Crystal record: Y3ScAl2N6 (C2/m)

Y3ScAl2N6 was built from Sc2AlN3 (C2/m; itself made from ScN by substitution) by replacing 75% of the Sc by Y in an ordered pattern.

Method
Our DFT code relaxed the cell in HSE06, with our DFT code's soft PAW datasets, plane waves to 420 eV, Gaussian smearing of 0.02 eV, and energies, forces and stresses corrected to twice the k-points along each axis by r2SCAN's change. That geometry also served for G0W0@r2SCAN (VASP).

Computing times, on virtual CPUs of a shared Intel Xeon server
Method | k-points | One run
HSE06 (our DFT code) | 4×3×4 | 8.6 min on 2 CPUs
r2SCAN (our DFT code) | 9×6×9 | 1.9 min on 6 CPUs
r2SCAN+D3(BJ) (our DFT code) | 9×6×9 | 2.9 min on 2 CPUs
DD-r2SCANH (our DFT code) | 5×3×5 | 7.2 min on 8 CPUs
G0W0@r2SCAN (VASP) | 4×2×4 | not given
evGW0@r2SCAN (VASP) | 3×2×3 | not given
One run is the wall time to compute the 12-atom cell from scratch, at fixed geometry with those k-points, plus any analysis of its bands, orbitals and charges, which differs between methods. One run of DD-r2SCANH (our DFT code) leaves out the run for its permittivity. Semilocal runs correct the energies, forces and stresses of HSE06 (our DFT code) for a coarse k-mesh, and a single run's time leaves them out.

The G0W0@r2SCAN gap is rough, as its basis and k-mesh aren't fully converged. The HSE06 k-mesh is coarse, which can put its gap about 0.1 eV off.

Properties
Property | Method and value
Band gap (eV) | HSE06 gives 1.68, G0W0@r2SCAN gives 1.40
Formation energy (eV/atom) | HSE06 gives −1.465
Volume per atom (Å³) | HSE06 gives 12.24
Bulk modulus (GPa) | HSE06 gives 169

In HSE06 the gap is indirect. The self-consistent evGW0@r2SCAN in the program VASP gives a band gap of 1.51 eV. Local-orbital LDA in the program SIESTA disagrees on the band gap, giving 0.49 eV. PBEsol in our DFT code disagrees on the band gap, giving 0.54 eV.

Stability
At 0 K, the machine-learned potential MACE-MPA-0 finds no imaginary vibration in a supercell of 24 atoms. Its HSE06 energy of mixing from Sc2AlN3 and Y2AlN3 in the C2/m structure is +40 meV/atom.

Structure
data_Y3ScAl2N6
_symmetry_space_group_name_H-M 'C2/m'
_symmetry_Int_Tables_number 12
_cell_length_a 16.657
_cell_length_b 3.197
_cell_length_c 5.791
_cell_angle_alpha 90
_cell_angle_beta 107.67
_cell_angle_gamma 90
loop_
_atom_site_label
_atom_site_fract_x
_atom_site_fract_y
_atom_site_fract_z
N1 0.4075 0 0.0851
N2 0.0778 0 0.3738
N3 0.2578 0 0.2197
Al1 0.8249 0 0.1234
Y1 0.6673 0 0.3264
Sc1 0 0 0
Y2 0 0.5 0.5